Relaxed structures: Ti2TaNi2PdGe3

Biaxial strain was applied to Ti2TaNi2PdGe3 in the (001) plane. Positive strain is tensile. Indices refer to the conventional cell of the ordered crystal (Amm2). The atoms and the rest of the lattice relaxed, so that the only stress is the imposed one.

Ti2TaNi2PdGe3 (Amm2), -1.5% biaxial strain in the (001) plane, relaxed in PBEsol (VASP):
{"group": "Amm2", "cell": {"a": 3.653, "b": 10.569, "c": 6.515}, "sites": [["Ge", "2a", 0, 0, 0.0137], ["Ge", "4e", 0.5, 0.1754, 0.4939], ["Ni", "4e", 0.5, 0.1234, 0.1368], ["Pd", "2b", 0.5, 0, 0.7492], ["Ta", "2a", 0, 0, 0.4116], ["Ti", "4d", 0, 0.2098, 0.7821]]}

Ti2TaNi2PdGe3 (Amm2), -0.75% biaxial strain in the (001) plane, relaxed in PBEsol (VASP):
{"group": "Amm2", "cell": {"a": 3.681, "b": 10.65, "c": 6.47}, "sites": [["Ge", "2a", 0, 0, 0.0135], ["Ge", "4e", 0.5, 0.1749, 0.4939], ["Ni", "4e", 0.5, 0.1237, 0.1352], ["Pd", "2b", 0.5, 0, 0.7499], ["Ta", "2a", 0, 0, 0.4133], ["Ti", "4d", 0, 0.2101, 0.7826]]}

Ti2TaNi2PdGe3 (Amm2), +0.75% biaxial strain in the (001) plane, relaxed in PBEsol (VASP):
{"group": "Amm2", "cell": {"a": 3.736, "b": 10.811, "c": 6.382}, "sites": [["Ge", "2a", 0, 0, 0.0126], ["Ge", "4e", 0.5, 0.1739, 0.4941], ["Ni", "4e", 0.5, 0.1243, 0.1321], ["Pd", "2b", 0.5, 0, 0.7509], ["Ta", "2a", 0, 0, 0.4158], ["Ti", "4d", 0, 0.2109, 0.7841]]}

Ti2TaNi2PdGe3 (Amm2), +1.5% biaxial strain in the (001) plane, relaxed in PBEsol (VASP):
{"group": "Amm2", "cell": {"a": 3.764, "b": 10.891, "c": 6.342}, "sites": [["Ge", "2a", 0, 0, 0.0124], ["Ge", "4e", 0.5, 0.1734, 0.4941], ["Ni", "4e", 0.5, 0.1247, 0.1306], ["Pd", "2b", 0.5, 0, 0.7515], ["Ta", "2a", 0, 0, 0.4174], ["Ti", "4d", 0, 0.2111, 0.7847]]}

Ti2TaNi2PdGe3 (Amm2), +1.5% biaxial strain in the (001) plane, other dimensions held, relaxed in PBEsol (VASP):
{"group": "Amm2", "cell": {"a": 3.764, "b": 10.891, "c": 6.424}, "sites": [["Ge", "2a", 0, 0, 0.0128], ["Ge", "4e", 0.5, 0.1735, 0.4941], ["Ni", "4e", 0.5, 0.1245, 0.1322], ["Pd", "2b", 0.5, 0, 0.7507], ["Ta", "2a", 0, 0, 0.4158], ["Ti", "4d", 0, 0.2109, 0.7841]]}
